Relaxed structures: Sc2Pd4ZnIn

Biaxial strain was applied to Sc2Pd4ZnIn in the (11-20) plane. Positive strain is tensile. Indices refer to the conventional cell of the ordered crystal (R-3m). On the cubic axes of the simpler crystal in which Zn and In aren't told apart, (11-20) is of the type {110}. The atoms and the rest of the lattice relaxed, so that the only stress is the imposed one.

Sc2Pd4ZnIn (R-3m), relaxed in PBEsol (VASP):
{"group": "R-3m", "cell": {"a": 4.51, "c": 22.175}, "sites": [["In", "3b", 0, 0, 0.5], ["Pd", "6c", 0, 0, 0.1207], ["Pd", "6c", 0, 0, 0.3727], ["Sc", "6c", 0, 0, 0.2517], ["Zn", "3a", 0, 0, 0]]}

Sc2Pd4ZnIn (R-3m), -0.75% biaxial strain in the (11-20) plane, relaxed in r2SCAN (VASP):
{"group": "C2/m", "cell": {"a": 7.818, "b": 4.581, "c": 7.843, "beta": 109.41}, "sites": [["In", "2d", 0, 0.5, 0.5], ["Pd", "4i", 0.1201, 0, 0.3621], ["Pd", "4i", 0.1284, 0.5, 0.8817], ["Sc", "4i", 0.2479, 0.5, 0.2451], ["Zn", "2a", 0, 0, 0]]}

Sc2Pd4ZnIn (R-3m), -0.75% biaxial strain in the (11-20) plane, relaxed in PBEsol (VASP):
{"group": "C2/m", "cell": {"a": 7.753, "b": 4.543, "c": 7.778, "beta": 109.41}, "sites": [["In", "2d", 0, 0.5, 0.5], ["Pd", "4i", 0.1203, 0, 0.3626], ["Pd", "4i", 0.1282, 0.5, 0.8816], ["Sc", "4i", 0.2479, 0.5, 0.2452], ["Zn", "2a", 0, 0, 0]]}

Sc2Pd4ZnIn (R-3m), +0.75% biaxial strain in the (11-20) plane, relaxed in r2SCAN (VASP):
{"group": "C2/m", "cell": {"a": 7.936, "b": 4.514, "c": 7.962, "beta": 109.41}, "sites": [["In", "2d", 0, 0.5, 0.5], ["Pd", "4i", 0.121, 0, 0.3612], ["Pd", "4i", 0.1261, 0.5, 0.882], ["Sc", "4i", 0.2487, 0.5, 0.2444], ["Zn", "2a", 0, 0, 0]]}

Sc2Pd4ZnIn (R-3m), +0.75% biaxial strain in the (11-20) plane, relaxed in PBEsol (VASP):
{"group": "C2/m", "cell": {"a": 7.87, "b": 4.477, "c": 7.896, "beta": 109.41}, "sites": [["In", "2d", 0, 0.5, 0.5], ["Pd", "4i", 0.1212, 0, 0.3617], ["Pd", "4i", 0.1262, 0.5, 0.8819], ["Sc", "4i", 0.2486, 0.5, 0.2444], ["Zn", "2a", 0, 0, 0]]}

Sc2Pd4ZnIn (R-3m), +1.5% biaxial strain in the (11-20) plane, relaxed in r2SCAN (VASP):
{"group": "C2/m", "cell": {"a": 7.995, "b": 4.48, "c": 8.021, "beta": 109.41}, "sites": [["In", "2d", 0, 0.5, 0.5], ["Pd", "4i", 0.1215, 0, 0.3608], ["Pd", "4i", 0.1247, 0.5, 0.8821], ["Sc", "4i", 0.249, 0.5, 0.2439], ["Zn", "2a", 0, 0, 0]]}

Sc2Pd4ZnIn (R-3m), +1.5% biaxial strain in the (11-20) plane, relaxed in PBEsol (VASP):
{"group": "C2/m", "cell": {"a": 7.928, "b": 4.443, "c": 7.954, "beta": 109.41}, "sites": [["In", "2d", 0, 0.5, 0.5], ["Pd", "4i", 0.1216, 0, 0.3613], ["Pd", "4i", 0.125, 0.5, 0.882], ["Sc", "4i", 0.249, 0.5, 0.244], ["Zn", "2a", 0, 0, 0]]}

Sc2Pd4ZnIn (R-3m), +1.5% biaxial strain in the (11-20) plane, other dimensions held, relaxed in r2SCAN (VASP):
{"group": "C2/m", "cell": {"a": 7.995, "b": 4.548, "c": 8.021, "beta": 109.41}, "sites": [["In", "2d", 0, 0.5, 0.5], ["Pd", "4i", 0.1207, 0, 0.3604], ["Pd", "4i", 0.1258, 0.5, 0.8819], ["Sc", "4i", 0.2486, 0.5, 0.2441], ["Zn", "2a", 0, 0, 0]]}

Sc2Pd4ZnIn (R-3m), +1.5% biaxial strain in the (11-20) plane, other dimensions held, relaxed in PBEsol (VASP):
{"group": "C2/m", "cell": {"a": 7.928, "b": 4.51, "c": 7.954, "beta": 109.41}, "sites": [["In", "2d", 0, 0.5, 0.5], ["Pd", "4i", 0.121, 0, 0.3611], ["Pd", "4i", 0.1258, 0.5, 0.8817], ["Sc", "4i", 0.2486, 0.5, 0.2442], ["Zn", "2a", 0, 0, 0]]}
